Trigonal BaCa2SrTaNbO9 from first principles

BaCa2SrTaNbO9 was modelled from Ba3SrTa2O9 (P-3m1) by replacing 50% of the Ta by Nb in an ordered pattern, then replacing 66.7% of the Ba by Ca in an ordered pattern.

How was it computed?
Structure relaxed by r2SCAN in our DFT code. Also run on that structure: the hybrid HSE06 (our DFT code). Relaxed separately: PBEsol (our DFT code).

Computing times, on virtual CPUs of a shared AMD EPYC server
Method | k-points | One run
r2SCAN (our DFT code) | 5×5×4 | 56 s on 1 CPU
PBEsol (our DFT code) | 5×5×4 | 41 s on 1 CPU
HSE06 (our DFT code) | 3×3×2 | 53 s on 1 CPU
HSE06+BSE (VASP) | 5×5×3 | not given
One run is the wall time to compute the 15-atom cell from scratch, at fixed geometry with those k-points, plus any analysis of its bands, orbitals and charges, which differs between methods. The time of a method with +BSE in its name includes its semilocal bands and screening, but not the run whose gap it borrows.

A machine-learned potential finds that this structure, once disturbed, distorts and gains at least 73 meV per atom.

Where are the atoms?
data_BaCa2SrTaNbO9
_symmetry_space_group_name_H-M 'P3m1'
_symmetry_Int_Tables_number 156
_cell_length_a 5.788
_cell_length_b 5.788
_cell_length_c 8.098
_cell_angle_alpha 90
_cell_angle_beta 90
_cell_angle_gamma 120
loop_
_atom_site_label
_atom_site_fract_x
_atom_site_fract_y
_atom_site_fract_z
O1 0.501 0.0021 0.0004
O2 0.1693 0.3385 0.7161
O3 0.3388 0.1694 0.2845
Sr1 0 0 0.4983
Ba1 0 0 0.0019
Ca1 0.3333 0.6667 0.2107
Ca2 0.6667 0.3333 0.7891
Nb1 0.3333 0.6667 0.8203
Ta1 0.6667 0.3333 0.1766

What does the calculation predict?
Property | Method and value
Band gap (eV) | r2SCAN gives 3.73, HSE06 gives 4.70, PBEsol gives 3.25
Formation energy (eV/atom) | r2SCAN gives −3.120, PBEsol gives −2.937
Volume per atom (Å³) | r2SCAN gives 15.66, PBEsol gives 15.42
Harmonic-mean electron mass (m_e) | r2SCAN gives 0.803, PBEsol gives 0.771

In r2SCAN the gap is nearly direct; the valence edge is mainly O p. Excitons were added by the Bethe-Salpeter equation (HSE06+BSE, in VASP), on PBEsol bands moved rigidly to the gap of HSE06. In tests, such excitons' binding energies lay up to 35% above those of published calculations. The ions are held still. In a polar crystal their screening weakens the real binding, at times severalfold if it is well under 1 eV. The equation's k-mesh and limited bands can put its refractive index 5% off, or 10% near the absorption edge. HSE06's gap is often 1 to 3 eV too narrow in a wide-gap crystal, and about 1 eV in a thin film, which puts the excitons too low by as much, and an index up to 15% too high. In HSE06+BSE, the lowest direct exciton's binding energy is 0.80 eV and the mean refractive index at 589 nm is 2.06. The binding energy counts from the smallest direct gap, and that exciton is dark or weak.

What is known of its stability?
At 0 K, r2SCAN finds it unstable, with imaginary vibration at the zone centre (down to 209i cm⁻¹).